Relaxed structures: BiS

In BiS, every Bi atom was replaced by As or Sb. Each began in the structure of BiS, and the atoms and the lattice relaxed within its symmetry.

AsS (P-3m1), unstable to distortion according to a learned potential, relaxed in rev-vdW-DF2 (VASP):
{"group": "P-3m1", "cell": {"a": 3.665, "c": 21.302}, "sites": [["As", "2c", 0, 0, 0.128], ["As", "2d", "1/3", "2/3", 0.2851], ["As", "2d", "1/3", "2/3", 0.5321], ["S", "2c", 0, 0, 0.3497], ["S", "2d", "1/3", "2/3", 0.0646], ["S", "2d", "1/3", "2/3", 0.7928]]}

AsS (P-3m1), unstable to distortion according to a learned potential, relaxed in LDA (CP2K) (doubtful: it relaxed to a cell whose proportions differ from the given one's by over 8%):
{"group": "P-3m1", "cell": {"a": 3.615, "c": 20.34}, "sites": [["As", "2c", 0, 0, 0.1284], ["As", "2d", "1/3", "2/3", 0.2885], ["As", "2d", "1/3", "2/3", 0.5331], ["S", "2c", 0, 0, 0.3557], ["S", "2d", "1/3", "2/3", 0.0627], ["S", "2d", "1/3", "2/3", 0.7908]]}

SbS (P-3m1), relaxed in LDA (CP2K):
{"group": "P-3m1", "cell": {"a": 3.953, "c": 21.184}, "sites": [["S", "2c", 0, 0, 0.351], ["S", "2d", "1/3", "2/3", 0.0544], ["S", "2d", "1/3", "2/3", 0.7973], ["Sb", "2c", 0, 0, 0.1201], ["Sb", "2d", "1/3", "2/3", 0.2832], ["Sb", "2d", "1/3", "2/3", 0.5389]]}

SbS (P-3m1), held on the lattice of BiS, relaxed in r2SCAN+D3(BJ) (VASP):
{"group": "P-3m1", "cell": {"a": 4.094, "c": 22.786}, "sites": [["S", "2c", 0, 0, 0.3414], ["S", "2d", "1/3", "2/3", 0.0724], ["S", "2d", "1/3", "2/3", 0.7929], ["Sb", "2c", 0, 0, 0.13], ["Sb", "2d", "1/3", "2/3", 0.2819], ["Sb", "2d", "1/3", "2/3", 0.5354]]}

SbS (P-3m1), held on the lattice of BiS, relaxed in rev-vdW-DF2 (VASP):
{"group": "P-3m1", "cell": {"a": 4.123, "c": 22.365}, "sites": [["S", "2c", 0, 0, 0.3472], ["S", "2d", "1/3", "2/3", 0.0701], ["S", "2d", "1/3", "2/3", 0.7911], ["Sb", "2c", 0, 0, 0.1297], ["Sb", "2d", "1/3", "2/3", 0.2852], ["Sb", "2d", "1/3", "2/3", 0.5367]]}

SbS (P-3m1), held on the lattice of BiS, relaxed in LDA (CP2K):
{"group": "P-3m1", "cell": {"a": 4.074, "c": 21.576}, "sites": [["S", "2c", 0, 0, 0.3498], ["S", "2d", "1/3", "2/3", 0.0642], ["S", "2d", "1/3", "2/3", 0.7928], ["Sb", "2c", 0, 0, 0.1263], ["Sb", "2d", "1/3", "2/3", 0.2851], ["Sb", "2d", "1/3", "2/3", 0.5372]]}
